Relaxed structures: CoSi

The crystal structure of CoSi was changed from P213 to CsCl type, zinc blende or NiAs type. The composition was held, and the atoms and the lattice relaxed within each structure's symmetry.

CoSi (F-43m), unstable to distortion according to a learned potential, relaxed in PBEsol (VASP):
{"group": "F-43m", "cell": {"a": 5.026}, "sites": [["Co", "4a", 0, 0, 0], ["Si", "4d", 0.25, 0.25, 0.75]]}

CoSi (P63/mmc), unstable to distortion according to a learned potential, relaxed in PBEsol (VASP):
{"group": "P6_3/mmc", "cell": {"a": 3.342, "c": 4.974}, "sites": [["Co", "2a", 0, 0, 0], ["Si", "2c", "1/3", "2/3", 0.25]]}
